Relaxed structures: TiMoSi4

Films of TiMoSi4 with (001) faces were cut to different thicknesses. Each has the bulk's composition, and bare surfaces. Indices refer to the conventional cell of the ordered crystal (C2/m). The in-plane lattice was held at the bulk's, and all atoms relaxed.

TiMoSi4 (C2/m), relaxed in r2SCAN:
{"group": "C2/m", "cell": {"a": 13.753, "b": 3.494, "c": 7.068, "beta": 90.11}, "sites": [["Mo", "4i", 0.1139, 0, 0.3767], ["Si", "4i", 0.056, 0.5, 0.129], ["Si", "4i", 0.0613, 0.5, 0.6216], ["Si", "4i", 0.2468, 0, 0.6282], ["Si", "4i", 0.2487, 0.5, 0.876], ["Ti", "4i", 0.1056, 0, 0.8775]]}

TiMoSi4 (C2/m), relaxed in PBEsol:
{"group": "C2/m", "cell": {"a": 13.533, "b": 3.489, "c": 7.07, "beta": 90.17}, "sites": [["Mo", "4i", 0.1118, 0, 0.3765], ["Si", "4i", 0.0579, 0.5, 0.1282], ["Si", "4i", 0.0628, 0.5, 0.6227], ["Si", "4i", 0.2464, 0, 0.6285], ["Si", "4i", 0.2488, 0.5, 0.8764], ["Ti", "4i", 0.1042, 0, 0.8773]]}

The (001) surface of TiMoSi4 (C2/m), 7.1 Å film, relaxed in r2SCAN:
12
Lattice="3.4947 0 0 -1.7474 6.8764 0 0 0 18.3333" pbc="T T F"
Si 1.747 0.67 6.382
Si 0 3.4 6.503
Ti 1.747 5.409 6.639
Si 1.747 3.405 8.216
Mo 0 1.442 8.348
Si 0 6.074 8.266
Mo 1.747 5.413 9.985
Si 1.747 0.781 10.068
Si 0 3.45 10.118
Ti 0 1.446 11.695
Si 1.747 3.455 11.83
Si 0 6.185 11.952

The (001) surface of TiMoSi4 (C2/m), 7.1 Å film, relaxed in PBEsol:
12
Lattice="3.4891 0 0 -1.7445 6.766 0 0 0 18.3333" pbc="T T F"
Si 1.745 0.727 6.38
Si 0 3.305 6.488
Ti 1.745 5.337 6.632
Si 1.745 3.35 8.22
Si 0 5.97 8.247
Mo 0 1.398 8.367
Mo 1.745 5.346 9.966
Si 1.745 0.775 10.086
Si 0 3.394 10.113
Ti 0 1.408 11.702
Si 1.745 3.439 11.846
Si 0 6.018 11.953

The (001) surface of TiMoSi4 (C2/m), 14.1 Å film, relaxed in r2SCAN:
24
Lattice="3.4947 0 0 -1.7474 6.8764 0 0 0 25.4011" pbc="T T F"
Si 1.747 0.671 6.379
Si 0 3.411 6.484
Ti 1.747 5.415 6.658
Si 1.747 3.419 8.191
Mo 0 1.46 8.323
Si 0 6.089 8.284
Si 1.747 0.865 10.046
Mo 1.747 5.322 10.016
Si 0 3.394 10.053
Ti 0 1.435 11.822
Si 1.747 3.413 11.813
Si 0 6.091 11.78
Si 1.747 0.742 13.621
Si 0 3.42 13.588
Ti 1.747 5.398 13.579
Si 1.747 3.439 15.349
Mo 0 1.511 15.385
Si 0 5.969 15.355
Si 1.747 0.745 17.118
Mo 1.747 5.373 17.078
Si 0 3.414 17.21
Ti 0 1.418 18.743
Si 1.747 3.422 18.917
Si 0 6.163 19.022

The (001) surface of TiMoSi4 (C2/m), 14.1 Å film, relaxed in PBEsol:
24
Lattice="3.4891 0 0 -1.7445 6.766 0 0 0 25.4011" pbc="T T F"
Si 1.745 0.713 6.37
Si 0 3.313 6.469
Ti 1.745 5.336 6.646
Si 1.745 3.36 8.191
Mo 0 1.405 8.345
Si 0 5.974 8.266
Si 0 3.338 10.05
Mo 1.745 5.262 10.002
Si 1.745 0.859 10.057
Ti 0 1.396 11.822
Si 1.745 3.362 11.814
Si 0 5.962 11.787
Si 1.745 0.761 13.614
Si 0 3.362 13.587
Ti 1.745 5.328 13.579
Si 0 5.865 15.344
Mo 0 1.462 15.399
Si 1.745 3.385 15.351
Si 1.745 0.75 17.135
Mo 1.745 5.318 17.057
Si 0 3.364 17.21
Ti 0 1.388 18.755
Si 1.745 3.41 18.932
Si 0 6.011 19.032

The (001) surface of TiMoSi4 (C2/m), 21.2 Å film, relaxed in r2SCAN:
36
Lattice="3.4947 0 0 -1.7474 6.8764 0 0 0 32.4689" pbc="T T F"
Si 1.747 0.67 6.379
Si 0 3.41 6.487
Ti 1.747 5.412 6.658
Si 1.747 3.417 8.192
Mo 0 1.455 8.322
Si 0 6.086 8.284
Mo 1.747 5.321 10.021
Si 1.747 0.865 10.053
Si 0 3.387 10.054
Ti 0 1.429 11.83
Si 1.747 3.408 11.815
Si 0 6.08 11.783
Si 1.747 0.736 13.614
Si 0 3.436 13.578
Ti 1.747 5.4 13.574
Si 1.747 3.45 15.329
Mo 0 1.545 15.356
Si 0 6.004 15.382
Si 1.747 0.808 17.086
Si 0 3.361 17.139
Mo 1.747 5.266 17.113
Ti 0 1.412 18.895
Si 1.747 3.376 18.891
Si 0 6.075 18.855
Ti 1.747 5.383 20.639
Si 1.747 0.732 20.686
Si 0 3.403 20.653
Mo 0 1.49 22.448
Si 1.747 3.425 22.415
Si 0 5.947 22.416
Mo 1.747 5.356 24.147
Si 1.747 0.725 24.185
Si 0 3.395 24.277
Ti 0 1.4 25.811
Si 1.747 3.402 25.982
Si 0 6.142 26.09

The (001) surface of TiMoSi4 (C2/m), 21.2 Å film, relaxed in PBEsol:
36
Lattice="3.4891 0 0 -1.7445 6.766 0 0 0 32.4689" pbc="T T F"
Si 1.745 0.705 6.37
Si 0 3.31 6.471
Ti 1.745 5.33 6.647
Si 1.745 3.353 8.19
Mo 0 1.397 8.338
Si 0 5.967 8.268
Si 0 3.327 10.05
Mo 1.745 5.255 10.01
Si 1.745 0.858 10.061
Ti 0 1.39 11.829
Si 1.745 3.354 11.815
Si 0 5.95 11.785
Si 1.745 0.749 13.604
Si 0 3.38 13.573
Ti 1.745 5.33 13.571
Si 1.745 3.402 15.327
Mo 0 1.492 15.354
Si 0 5.887 15.374
Si 1.745 0.815 17.095
Si 0 3.301 17.142
Mo 1.745 5.21 17.115
Ti 0 1.372 18.897
Si 1.745 3.323 18.896
Si 0 5.953 18.865
Ti 1.745 5.312 20.639
Si 1.745 0.752 20.684
Si 0 3.348 20.654
Si 1.745 3.376 22.419
Si 0 5.845 22.408
Mo 0 1.447 22.459
Mo 1.745 5.305 24.131
Si 1.745 0.735 24.201
Si 0 3.349 24.279
Ti 0 1.372 25.821
Si 1.745 3.392 25.998
Si 0 5.998 26.099
